Relaxed structures from a DFT study of Cl on N's site in BN (F-43m)

They can include metastable forms and reference structures, such as a clean host or a free molecule. Learned potentials proposed many of the starting structures, and made any amorphous part.

A periodic cell (B64ClN63, charge -1, net moment 1 μB), relaxed in HSE06:
128
Lattice="-7.2194 0 7.2194 0 7.2194 7.2194 -7.2194 7.2194 0" pbc="T T T"
B -5.419 3.609 1.811
B -1.826 3.62 1.811
B -3.598 5.4 1.802
B -0.32 2.109 2.107
B -5.055 6.835 2.183
N -2.741 2.709 2.705
N -4.483 4.468 2.672
N -6.416 6.313 2.701
N -8.184 8.116 2.736
B -5.13 5.695 3.325
B -1.83 1.821 3.609
B -7.218 3.629 3.634
B -3.634 3.606 3.6
B -0.028 3.615 3.608
B -7.247 7.206 3.606
B -5.418 9.023 3.608
N -4.528 2.713 4.499
N -2.719 4.515 4.504
N -8.145 6.314 4.51
N -9.948 8.125 4.509
N -6.329 8.119 4.5
N -8.139 9.931 4.529
N -6.395 4.458 4.559
N -4.479 6.348 4.552
B -3.609 1.815 5.383
B -1.818 3.612 5.411
B -5.458 3.65 5.368
B -7.22 5.384 5.391
B -3.628 5.418 5.412
B -0.014 5.397 5.389
B -9.036 7.215 5.407
B -5.42 7.21 5.41
B -1.834 7.219 5.39
B -7.232 9.024 5.412
B -3.617 9.024 5.41
B -5.424 10.83 5.411
N -6.323 2.722 6.288
N -8.147 4.512 6.32
N -4.526 4.519 6.305
N -9.937 6.318 6.306
N -6.328 6.315 6.307
N -2.721 6.315 6.31
N -11.718 8.135 6.273
N -8.133 8.121 6.309
N -4.524 8.126 6.312
N -9.937 9.932 6.307
N -6.327 9.928 6.311
N -8.136 11.731 6.308
B -5.309 1.931 7.066
B -0.134 7.098 7.077
B -7.24 3.616 7.209
B -3.613 3.631 7.202
B -9.034 5.407 7.213
B -5.429 5.417 7.203
B -1.835 5.404 7.207
B -10.832 7.215 7.212
B -7.227 7.215 7.206
B -3.625 7.221 7.211
B -9.033 9.026 7.21
B -5.422 9.027 7.213
B -1.827 9.029 7.214
B -7.229 10.831 7.215
B -3.615 10.833 7.219
B -5.418 12.627 7.219
N -8.17 2.74 8.105
N -9.923 4.511 8.105
N -6.331 4.513 8.113
N -11.699 6.28 8.086
N -8.127 6.32 8.108
N -4.526 6.319 8.113
Cl -13.535 8.12 8.107
N -9.935 8.123 8.112
N -6.327 8.124 8.112
N -2.723 8.125 8.114
N -11.725 9.949 8.095
N -8.132 9.93 8.113
N -4.525 9.926 8.111
N -9.942 11.734 8.111
N -6.328 11.735 8.118
N -8.163 13.519 8.094
B -5.428 3.619 9.017
B -7.234 5.422 9.018
B -3.625 5.419 9.017
B -9.02 7.217 9.021
B -5.426 7.222 9.016
B -1.83 7.223 9.021
B -10.833 9.024 9.02
B -7.226 9.032 9.022
B -3.63 9.032 9.022
B -9.034 10.831 9.023
B -7.24 12.63 9.031
N -8.131 4.535 9.923
N -9.891 6.32 9.921
N -6.326 6.32 9.918
N -8.126 8.128 9.917
N -4.527 8.122 9.918
N -9.937 9.931 9.916
N -6.329 9.93 9.921
N -11.743 11.734 9.917
N -8.145 11.728 9.919
N -9.945 13.536 9.917
N -11.696 8.15 9.955
N -13.535 9.965 9.953
B -9.026 5.423 10.819
B -5.428 5.416 10.823
B -10.819 7.217 10.835
B -7.232 7.221 10.818
B -3.623 7.224 10.822
B -9.033 9.027 10.829
B -5.426 9.037 10.818
B -10.841 10.828 10.824
B -9.033 12.634 10.825
N -8.131 6.317 11.723
N -9.918 8.133 11.73
N -6.33 8.124 11.718
N -11.741 9.93 11.729
N -8.147 9.915 11.723
N -13.547 11.737 11.728
N -9.942 11.73 11.724
N -11.745 13.538 11.721
B -5.427 7.223 12.609
B -7.235 9.029 12.614
B -9.035 10.827 12.632
B -10.839 12.633 12.629
N -8.159 8.11 13.502
N -9.943 9.926 13.53
N -11.742 11.73 13.527
N -13.557 13.512 13.497

A periodic cell (B64ClN63, charge -2), relaxed in HSE06:
128
Lattice="-7.2194 0 7.2194 0 7.2194 7.2194 -7.2194 7.2194 0" pbc="T T T"
B -3.602 3.604 0.001
B -3.612 1.802 1.812
B -1.825 3.618 1.811
B -3.598 5.387 1.809
B -0.129 1.913 1.924
B -5.032 6.848 2.183
N -2.709 2.698 2.709
N -4.511 4.464 2.703
N -6.34 6.266 2.739
N -8.138 8.125 2.718
B -3.897 6.917 3.321
B -5.405 1.809 3.61
B -7.217 3.61 3.619
B -3.614 3.592 3.604
B -0.01 3.621 3.626
B -9.017 5.412 3.608
B -5.417 5.387 3.625
B -10.797 7.231 3.628
B -7.214 7.204 3.614
B -9.058 8.988 3.644
N -4.539 2.744 4.469
N -6.336 4.508 4.511
N -2.707 4.512 4.51
N -8.11 6.301 4.512
N -9.865 8.052 4.451
N -6.311 8.117 4.507
N -8.123 9.922 4.514
N -4.541 6.276 4.552
B -7.215 1.815 5.414
B -9.017 3.609 5.418
B -5.415 3.631 5.401
B -10.824 5.414 5.415
B -7.217 5.41 5.407
B -3.613 5.431 5.42
B -0.011 5.401 5.397
B -9.039 7.228 5.384
B -5.405 7.211 5.415
B -7.223 9.018 5.413
B -9.02 10.824 5.415
B -3.891 2.102 5.7
N -6.339 2.75 6.284
N -8.12 4.515 6.319
N -4.507 4.557 6.319
N -9.918 6.304 6.311
N -6.322 6.321 6.318
N -2.709 6.324 6.312
N -11.728 8.033 6.31
N -8.122 8.12 6.312
N -4.508 8.12 6.312
N -6.315 9.923 6.314
N -9.878 9.973 6.345
N -8.12 11.729 6.311
B -5.028 2.171 6.841
B -0.132 7.104 7.099
B -7.216 3.616 7.217
B -3.597 3.637 7.217
B -9.025 5.409 7.216
B -5.41 5.429 7.215
B -1.825 5.405 7.215
B -10.83 7.201 7.212
B -7.224 7.219 7.214
B -3.611 7.22 7.212
B -9.024 9.028 7.213
B -5.41 9.017 7.214
B -1.817 9.026 7.22
B -7.221 10.823 7.219
B -5.412 12.621 7.222
N -8.148 2.729 8.136
N -9.918 4.487 8.111
N -6.316 4.517 8.12
N -11.693 6.256 8.098
N -8.119 6.316 8.117
N -4.512 6.324 8.125
Cl -13.535 8.116 8.118
N -9.932 8.122 8.12
N -6.317 8.12 8.12
N -2.71 8.12 8.121
N -8.119 9.925 8.124
N -4.512 9.917 8.116
N -11.691 9.986 8.143
N -6.317 11.722 8.12
N -9.916 11.756 8.127
N -8.149 13.51 8.106
B -5.41 3.619 9.022
B -7.221 5.417 9.024
B -9.024 7.215 9.032
B -5.41 7.223 9.029
B -1.817 7.214 9.026
B -10.828 9.042 9.033
B -7.224 9.022 9.03
B -9.025 10.833 9.028
B -5.412 10.81 9.029
B -10.821 12.637 9.024
B -7.218 12.622 9.027
N -8.122 4.511 9.929
N -9.878 6.273 9.896
N -6.315 6.318 9.926
N -8.122 8.122 9.928
N -4.509 8.12 9.927
N -11.725 8.208 9.93
N -9.917 9.938 9.929
N -6.322 9.918 9.923
N -13.556 9.953 9.947
N -11.731 11.736 9.928
N -8.121 11.726 9.923
N -9.925 13.522 9.914
B -9.022 5.42 10.829
B -7.224 7.223 10.83
B -12.62 9.029 10.832
B -10.823 10.827 10.83
B -12.627 12.636 10.83
B -9.038 9.016 10.862
N -8.124 6.319 11.725
N -6.313 8.122 11.733
N -11.728 9.935 11.733
N -8.108 9.94 11.731
N -13.537 11.73 11.73
N -9.922 11.73 11.731
N -11.729 13.526 11.727
N -9.863 8.191 11.79
B -9.059 7.254 12.6
B -10.795 9.01 12.616
B -12.627 10.823 12.633
B -12.624 14.43 12.631
N -8.138 8.115 13.523
N -9.924 9.938 13.548
N -11.732 11.724 13.533
N -13.557 13.504 13.511

A periodic cell (B64ClN63, charge +2), relaxed in DD-RSH-CAM:
128
Lattice="-7.2194 0 7.2194 0 7.2194 7.2194 -7.2194 7.2194 0" pbc="T T T"
B -1.832 3.636 1.817
B -3.581 5.385 1.818
B -0.173 1.978 1.977
B -5.24 7.044 1.977
N -2.712 2.711 2.71
N -4.506 4.505 2.71
N -6.305 6.292 2.729
N -8.144 8.132 2.729
B -1.831 1.815 3.638
B -3.607 3.61 3.612
B -0.011 3.636 3.638
B -9.023 5.413 3.61
B -5.402 5.385 3.638
B -1.806 5.412 3.612
B -7.216 7.22 3.636
B -3.581 7.206 3.638
B -5.416 9.02 3.636
N -4.507 2.71 4.505
N -6.315 4.51 4.511
N -2.706 4.511 4.511
N -8.119 6.317 4.511
N -4.507 6.311 4.516
N -9.926 8.122 4.511
N -6.316 8.12 4.515
N -8.125 9.929 4.517
B -3.582 1.814 5.388
B -9.024 3.609 5.414
B -5.403 3.635 5.388
B -1.805 3.61 5.414
B -10.828 5.413 5.414
B -7.216 5.417 5.418
B -3.608 5.412 5.414
B -0.01 5.386 5.388
B -9.019 7.22 5.418
B -5.411 7.215 5.424
B -1.83 7.207 5.389
B -7.221 9.025 5.424
B -3.613 9.02 5.418
B -5.416 10.824 5.418
N -6.306 2.728 6.293
N -8.12 4.511 6.316
N -4.507 4.516 6.311
N -9.925 6.317 6.316
N -6.315 6.316 6.316
N -2.712 6.311 6.311
N -11.708 8.131 6.293
N -8.12 8.121 6.316
N -4.512 8.12 6.316
N -9.92 9.929 6.311
N -6.317 9.925 6.316
N -8.125 11.724 6.311
B -5.243 1.974 7.047
B -0.17 7.047 7.047
B -7.217 3.636 7.222
B -3.582 3.635 7.209
B -9.02 5.417 7.222
B -5.411 5.422 7.217
B -1.83 5.387 7.21
B -10.801 7.22 7.221
B -7.217 7.22 7.221
B -3.617 7.215 7.217
B -9.015 9.025 7.218
B -5.416 9.021 7.221
B -1.831 9.021 7.222
B -7.221 10.819 7.217
B -3.612 10.823 7.222
B -5.415 12.605 7.222
N -8.144 2.729 8.13
N -9.926 4.511 8.121
N -6.316 4.516 8.12
N -11.707 6.292 8.13
N -8.12 6.316 8.121
N -4.512 6.316 8.119
Cl -13.536 8.12 8.125
N -9.921 8.12 8.12
N -6.316 8.12 8.12
N -2.712 8.121 8.12
N -11.708 9.948 8.108
N -8.12 9.924 8.119
N -4.512 9.925 8.121
N -9.926 11.73 8.118
N -6.316 11.725 8.12
N -8.143 13.512 8.109
B -5.416 3.635 9.022
B -7.221 5.422 9.027
B -3.612 5.417 9.022
B -9.015 7.215 9.027
B -5.416 7.22 9.022
B -1.83 7.221 9.022
B -10.802 9.02 9.022
B -7.217 9.021 9.022
B -3.618 9.025 9.027
B -9.02 10.824 9.022
B -5.411 10.819 9.027
B -7.216 12.606 9.022
N -8.126 4.516 9.93
N -9.92 6.311 9.93
N -6.317 6.316 9.924
N -11.707 8.108 9.948
N -8.12 8.119 9.924
N -4.512 8.121 9.924
N -13.547 9.949 9.948
N -9.925 9.924 9.923
N -6.315 9.924 9.924
N -11.732 11.73 9.923
N -8.119 11.729 9.923
N -9.926 13.537 9.923
B -5.416 5.416 10.825
B -7.221 7.215 10.821
B -3.612 7.22 10.826
B -9.02 9.02 10.825
B -5.411 9.025 10.82
B -10.828 10.828 10.829
B -7.216 10.824 10.825
N -8.125 6.311 11.724
N -9.925 8.119 11.73
N -6.316 8.12 11.724
N -11.732 9.923 11.73
N -8.119 9.924 11.729
N -13.537 11.73 11.73
N -9.926 11.73 11.729
N -11.732 13.536 11.729
B -5.416 7.22 12.607
B -7.216 9.021 12.607
N -8.143 8.11 13.512
N -9.926 9.924 13.536
N -11.732 11.729 13.536
N -13.545 13.512 13.512

A periodic cell (B64ClN63, charge +1, net moment 1 μB), relaxed in DD-RSH-CAM:
128
Lattice="-7.2194 0 7.2194 0 7.2194 7.2194 -7.2194 7.2194 0" pbc="T T T"
B -3.611 3.608 0.007
B -3.615 1.808 1.814
B -5.411 3.604 1.814
B -1.826 3.634 1.821
B -3.585 5.393 1.821
B -0.157 1.952 1.968
B -5.267 7.063 1.966
N -2.709 2.712 2.713
N -4.506 4.51 2.713
N -6.306 6.291 2.738
N -8.147 8.132 2.739
B -5.407 1.812 3.606
B -1.827 1.813 3.64
B -7.214 3.61 3.615
B -3.608 3.611 3.613
B -0.007 3.633 3.639
B -9.022 5.416 3.616
B -5.406 5.391 3.641
B -1.804 5.415 3.618
B -10.827 7.224 3.615
B -7.218 7.22 3.639
B -3.586 7.212 3.639
B -5.415 9.023 3.636
N -4.504 2.714 4.492
N -6.313 4.518 4.511
N -2.705 4.514 4.516
N -8.12 6.318 4.518
N -4.507 6.317 4.52
N -9.919 8.126 4.511
N -6.315 8.122 4.52
N -8.121 9.931 4.52
B -5.408 0.005 5.405
B -7.213 1.81 5.406
B -3.593 1.824 5.406
B -9.021 3.612 5.42
B -5.394 3.626 5.407
B -10.826 5.417 5.42
B -7.213 5.417 5.421
B -3.608 5.421 5.422
B -0.008 5.393 5.399
B -9.021 7.225 5.421
B -5.411 7.218 5.428
B -1.826 7.211 5.399
B -7.22 9.027 5.428
B -3.61 9.024 5.423
B -9.017 10.831 5.422
B -5.414 10.828 5.424
N -6.324 2.744 6.286
N -8.12 4.515 6.321
N -4.503 4.539 6.316
N -9.923 6.318 6.321
N -6.315 6.32 6.321
N -2.71 6.317 6.318
N -11.694 8.114 6.285
N -8.118 8.123 6.321
N -4.511 8.123 6.322
N -9.899 9.935 6.316
N -6.315 9.927 6.322
N -8.121 11.728 6.318
B -5.082 2.136 6.899
B -0.159 7.06 7.079
B -7.213 3.627 7.221
B -3.592 3.627 7.21
B -9.018 5.419 7.224
B -5.407 5.426 7.22
B -10.811 7.225 7.22
B -7.215 7.222 7.225
B -3.615 7.218 7.224
B -9.012 9.032 7.22
B -5.414 9.024 7.227
B -1.824 9.022 7.228
B -7.22 10.823 7.224
B -9.045 12.612 7.221
B -5.415 12.614 7.228
N -8.144 2.73 8.138
N -9.924 4.513 8.125
N -6.312 4.516 8.124
N -11.709 6.294 8.137
N -8.119 6.319 8.125
N -4.51 6.32 8.127
Cl -13.531 8.128 8.118
N -9.922 8.126 8.124
N -6.315 8.123 8.126
N -2.71 8.122 8.127
N -8.118 9.928 8.127
N -4.51 9.928 8.126
N -11.691 9.966 8.135
N -9.918 11.739 8.123
N -6.315 11.729 8.127
N -8.148 13.509 8.119
B -5.407 3.627 9.026
B -7.217 5.421 9.03
B -9.017 7.221 9.03
B -5.412 7.222 9.029
B -1.826 7.22 9.032
B -10.811 9.031 9.026
B -7.216 9.026 9.029
B -9.02 10.83 9.027
B -10.827 12.637 9.027
B -7.218 12.612 9.032
N -8.123 4.519 9.934
N -9.919 6.316 9.934
N -6.314 6.319 9.93
N -8.119 8.124 9.93
N -4.51 8.122 9.929
N -9.923 9.928 9.931
N -6.315 9.928 9.93
N -11.729 11.735 9.931
N -8.119 11.732 9.931
N -9.926 13.538 9.931
N -11.709 8.11 9.954
N -13.547 9.948 9.954
B -7.217 7.221 10.83
B -9.019 9.027 10.832
B -10.826 10.831 10.834
B -12.63 12.639 10.832
N -8.123 6.316 11.73
N -9.924 8.123 11.736
N -6.313 8.125 11.733
N -11.731 9.927 11.735
N -8.12 9.927 11.735
N -13.534 11.733 11.736
N -9.924 11.733 11.736
N -11.73 13.538 11.734
N -8.144 8.11 13.52
N -9.924 9.926 13.542
N -11.731 11.733 13.542
N -13.547 13.513 13.52

A periodic cell (B64ClN63), relaxed in DD-RSH-CAM:
128
Lattice="-7.2194 0 7.2194 0 7.2194 7.2194 -7.2194 7.2194 0" pbc="T T T"
B -3.61 3.609 0.008
B -3.613 1.807 1.817
B -5.412 3.606 1.817
B -1.824 3.629 1.82
B -3.59 5.395 1.82
B -0.152 1.943 1.963
B -5.277 7.069 1.962
N -2.706 2.713 2.71
N -4.506 4.513 2.71
N -6.308 6.292 2.737
N -8.146 8.13 2.738
B -5.402 1.816 3.602
B -7.208 3.618 3.624
B -3.609 3.609 3.604
B -0.006 3.629 3.636
B -9.021 5.417 3.616
B -5.413 5.385 3.647
B -1.804 5.415 3.617
B -10.82 7.23 3.623
B -7.22 7.217 3.637
B -3.59 7.213 3.636
B -9.052 9.025 3.647
B -5.417 9.021 3.634
N -4.499 2.717 4.455
N -6.315 4.518 4.511
N -2.702 4.516 4.514
N -8.12 6.318 4.519
N -4.507 6.32 4.517
N -9.919 8.124 4.51
N -6.316 8.122 4.521
N -8.117 9.932 4.517
B -7.216 1.813 5.414
B -9.018 3.612 5.42
B -10.825 5.419 5.419
B -7.207 5.408 5.414
B -3.608 5.429 5.424
B -0.007 5.395 5.403
B -12.625 7.223 5.413
B -9.029 7.231 5.414
B -5.412 7.216 5.426
B -1.824 7.211 5.402
B -7.222 9.026 5.426
B -3.61 9.023 5.423
B -9.008 10.83 5.424
B -5.415 10.828 5.423
B -3.658 1.886 5.47
B -5.327 3.557 5.475
N -6.357 2.73 6.297
N -8.122 4.515 6.322
N -4.495 4.574 6.313
N -9.923 6.316 6.321
N -6.316 6.321 6.32
N -2.706 6.321 6.318
N -11.707 8.083 6.295
N -8.117 8.122 6.32
N -4.511 8.123 6.322
N -9.865 9.941 6.312
N -6.315 9.928 6.322
N -8.117 11.732 6.318
B -5.007 2.212 6.819
B -0.156 7.063 7.087
B -7.214 3.618 7.217
B -3.654 3.566 7.151
B -9.019 5.419 7.22
B -5.4 5.429 7.215
B -10.82 7.225 7.216
B -7.217 7.221 7.221
B -3.613 7.215 7.225
B -9.009 9.038 7.215
B -5.414 9.024 7.227
B -1.822 9.021 7.23
B -7.223 10.825 7.225
B -9.051 12.606 7.228
B -5.417 12.616 7.229
N -8.147 2.727 8.142
N -9.925 4.514 8.126
N -6.311 4.513 8.122
N -11.711 6.292 8.141
N -8.119 6.319 8.124
N -4.509 6.322 8.129
Cl -13.523 8.137 8.108
N -9.925 8.128 8.122
N -6.314 8.123 8.126
N -2.71 8.121 8.128
N -8.116 9.929 8.129
N -4.511 9.928 8.126
N -9.916 11.74 8.127
N -6.316 11.728 8.128
N -8.147 13.51 8.121
N -11.7 9.959 8.165
B -7.215 5.418 9.027
B -9.02 7.224 9.027
B -5.408 7.221 9.03
B -1.824 7.217 9.035
B -10.818 9.036 9.027
B -7.217 9.03 9.03
B -12.622 10.84 9.027
B -9.028 10.839 9.022
B -10.819 12.629 9.022
B -7.221 12.614 9.035
N -8.122 4.519 9.933
N -9.92 6.317 9.932
N -6.314 6.319 9.93
N -8.12 8.124 9.93
N -4.509 8.121 9.928
N -9.923 9.928 9.934
N -6.317 9.928 9.928
N -11.729 11.735 9.934
N -8.12 11.731 9.932
N -9.926 13.538 9.932
N -11.711 8.108 9.956
N -13.55 9.946 9.956
B -7.216 7.223 10.832
B -9.019 9.031 10.832
B -10.826 10.832 10.831
B -12.627 12.639 10.832
N -8.122 6.316 11.73
N -9.925 8.123 11.735
N -6.313 8.126 11.736
N -11.731 9.926 11.736
N -8.123 9.927 11.735
N -13.534 11.732 11.736
N -9.925 11.732 11.737
N -11.73 13.535 11.735
N -8.149 8.105 13.521
N -9.926 9.926 13.542
N -11.731 11.731 13.542
N -13.551 13.51 13.522

A periodic cell (B64ClN63, charge -1, net moment 1 μB), relaxed in DD-RSH-CAM:
128
Lattice="-7.2194 0 7.2194 0 7.2194 7.2194 -7.2194 7.2194 0" pbc="T T T"
B -5.418 3.609 1.812
B -1.826 3.62 1.811
B -3.597 5.399 1.801
B -0.321 2.109 2.108
B -5.055 6.837 2.181
N -2.741 2.709 2.705
N -4.483 4.469 2.672
N -6.414 6.312 2.701
N -8.184 8.117 2.736
B -5.126 5.696 3.324
B -1.83 1.821 3.608
B -7.219 3.629 3.636
B -3.635 3.606 3.599
B -0.028 3.616 3.608
B -7.246 7.205 3.605
B -5.418 9.023 3.608
N -4.528 2.713 4.499
N -2.719 4.515 4.504
N -8.145 6.313 4.51
N -9.947 8.125 4.508
N -6.329 8.119 4.5
N -8.139 9.931 4.528
N -6.396 4.456 4.56
N -4.478 6.348 4.551
B -3.609 1.814 5.382
B -1.818 3.612 5.411
B -5.46 3.65 5.368
B -7.221 5.383 5.392
B -3.629 5.419 5.412
B -0.014 5.396 5.389
B -9.036 7.215 5.407
B -5.42 7.209 5.409
B -1.835 7.22 5.389
B -7.232 9.024 5.412
B -3.617 9.024 5.41
B -5.424 10.83 5.411
N -6.323 2.722 6.288
N -8.148 4.511 6.321
N -4.526 4.519 6.305
N -9.937 6.318 6.306
N -6.328 6.314 6.307
N -2.721 6.315 6.31
N -11.718 8.136 6.273
N -8.133 8.121 6.309
N -4.524 8.126 6.312
N -9.937 9.932 6.306
N -6.327 9.928 6.311
N -8.137 11.731 6.308
B -5.307 1.933 7.064
B -0.136 7.096 7.074
B -7.241 3.616 7.21
B -3.613 3.631 7.202
B -9.034 5.407 7.213
B -5.429 5.417 7.203
B -1.836 5.404 7.208
B -10.832 7.215 7.212
B -7.227 7.214 7.206
B -3.625 7.221 7.211
B -9.033 9.026 7.211
B -5.421 9.027 7.213
B -1.827 9.029 7.215
B -7.229 10.831 7.215
B -3.615 10.833 7.219
B -5.418 12.626 7.22
N -8.171 2.74 8.106
N -9.923 4.511 8.105
N -6.331 4.513 8.113
N -11.698 6.279 8.087
N -8.127 6.319 8.108
N -4.526 6.319 8.113
Cl -13.536 8.121 8.105
N -9.935 8.123 8.112
N -6.327 8.124 8.112
N -2.724 8.125 8.114
N -11.725 9.949 8.095
N -8.132 9.93 8.114
N -4.525 9.926 8.111
N -9.942 11.734 8.11
N -6.327 11.735 8.118
N -8.163 13.518 8.093
B -5.429 3.619 9.018
B -7.234 5.422 9.019
B -3.625 5.419 9.017
B -9.019 7.217 9.021
B -5.426 7.222 9.016
B -1.83 7.223 9.021
B -10.832 9.025 9.02
B -7.226 9.032 9.022
B -3.63 9.032 9.023
B -9.034 10.831 9.024
B -7.24 12.63 9.032
N -8.131 4.535 9.922
N -9.891 6.32 9.92
N -6.326 6.32 9.918
N -8.126 8.128 9.917
N -4.527 8.122 9.917
N -9.937 9.931 9.916
N -6.329 9.93 9.921
N -11.743 11.734 9.917
N -8.144 11.728 9.919
N -9.945 13.536 9.917
N -11.695 8.15 9.955
N -13.536 9.965 9.952
B -9.026 5.423 10.819
B -5.428 5.416 10.823
B -10.818 7.218 10.835
B -7.232 7.221 10.818
B -3.623 7.224 10.822
B -9.033 9.027 10.829
B -5.426 9.037 10.818
B -10.841 10.828 10.824
B -9.033 12.634 10.825
N -8.131 6.317 11.723
N -9.918 8.132 11.73
N -6.33 8.124 11.718
N -11.741 9.93 11.729
N -8.147 9.914 11.724
N -13.548 11.737 11.728
N -9.942 11.73 11.724
N -11.745 13.538 11.721
B -5.427 7.223 12.609
B -7.235 9.029 12.614
B -9.035 10.826 12.633
B -10.839 12.633 12.63
N -8.16 8.109 13.501
N -9.943 9.925 13.53
N -11.742 11.73 13.527
N -13.558 13.511 13.496

A periodic cell (B64ClN63, charge -2), relaxed in DD-RSH-CAM:
128
Lattice="-7.2194 0 7.2194 0 7.2194 7.2194 -7.2194 7.2194 0" pbc="T T T"
B -3.601 3.603 0.001
B -3.612 1.802 1.813
B -1.826 3.618 1.811
B -3.598 5.386 1.808
B -0.131 1.916 1.927
B -5.035 6.847 2.181
N -2.709 2.698 2.709
N -4.511 4.464 2.702
N -6.339 6.264 2.739
N -8.137 8.125 2.718
B -3.9 6.912 3.318
B -5.404 1.809 3.611
B -7.216 3.61 3.619
B -3.615 3.592 3.604
B -0.01 3.621 3.626
B -9.017 5.412 3.607
B -5.419 5.386 3.626
B -10.795 7.23 3.628
B -7.214 7.203 3.614
B -9.057 8.986 3.644
N -9.863 8.049 4.448
N -4.54 2.745 4.47
N -6.335 4.508 4.511
N -2.708 4.512 4.51
N -8.109 6.3 4.511
N -6.311 8.117 4.506
N -8.123 9.922 4.513
N -4.542 6.275 4.551
B -7.214 1.816 5.414
B -9.016 3.609 5.418
B -5.417 3.632 5.4
B -10.824 5.414 5.415
B -7.216 5.41 5.407
B -3.615 5.431 5.421
B -0.011 5.401 5.397
B -12.623 7.212 5.412
B -9.039 7.227 5.382
B -5.404 7.211 5.415
B -7.223 9.018 5.413
B -9.02 10.823 5.415
B -3.894 2.107 5.703
N -6.338 2.752 6.284
N -8.12 4.516 6.319
N -4.507 4.557 6.319
N -9.918 6.304 6.31
N -6.322 6.321 6.318
N -2.71 6.324 6.311
N -11.728 8.035 6.31
N -8.122 8.12 6.311
N -4.508 8.12 6.312
N -6.314 9.923 6.313
N -9.88 9.975 6.346
N -8.121 11.729 6.311
B -5.03 2.172 6.843
B -0.135 7.102 7.096
B -7.216 3.617 7.217
B -3.597 3.637 7.218
B -9.025 5.409 7.216
B -5.41 5.43 7.215
B -1.825 5.405 7.215
B -10.83 7.202 7.211
B -7.224 7.219 7.214
B -3.611 7.22 7.212
B -9.025 9.028 7.212
B -5.409 9.017 7.214
B -1.817 9.026 7.221
B -7.221 10.823 7.219
B -5.412 12.62 7.222
N -8.148 2.73 8.138
N -9.919 4.487 8.112
N -6.315 4.517 8.12
N -11.693 6.255 8.098
N -8.119 6.316 8.117
N -4.511 6.324 8.125
Cl -13.538 8.115 8.118
N -9.932 8.122 8.12
N -6.316 8.12 8.12
N -2.71 8.12 8.121
N -8.12 9.924 8.124
N -4.512 9.917 8.116
N -11.691 9.987 8.143
N -6.317 11.722 8.119
N -9.917 11.756 8.126
N -8.149 13.51 8.105
B -5.41 3.62 9.022
B -7.221 5.417 9.025
B -9.025 7.215 9.032
B -5.409 7.223 9.029
B -1.817 7.214 9.025
B -10.829 9.042 9.034
B -7.224 9.022 9.03
B -9.025 10.833 9.028
B -5.412 10.809 9.03
B -10.82 12.637 9.024
B -7.218 12.621 9.027
N -8.122 4.511 9.929
N -9.88 6.273 9.896
N -6.314 6.318 9.926
N -8.123 8.122 9.928
N -4.508 8.12 9.927
N -11.724 8.205 9.93
N -9.917 9.938 9.93
N -6.322 9.918 9.924
N -13.556 9.954 9.947
N -11.731 11.737 9.928
N -8.12 11.725 9.922
N -9.924 13.522 9.912
B -9.022 5.421 10.828
B -7.224 7.223 10.83
B -12.619 9.028 10.832
B -10.822 10.827 10.83
B -12.627 12.636 10.83
B -9.037 9.017 10.864
N -8.124 6.32 11.725
N -6.313 8.123 11.733
N -11.727 9.935 11.733
N -8.107 9.941 11.732
N -13.537 11.73 11.73
N -9.921 11.73 11.731
N -11.729 13.526 11.727
N -9.861 8.194 11.792
B -9.059 7.256 12.601
B -10.793 9.011 12.617
B -12.626 10.823 12.633
N -8.138 8.114 13.523
N -9.923 9.939 13.549
N -11.732 11.724 13.533
N -13.558 13.504 13.51
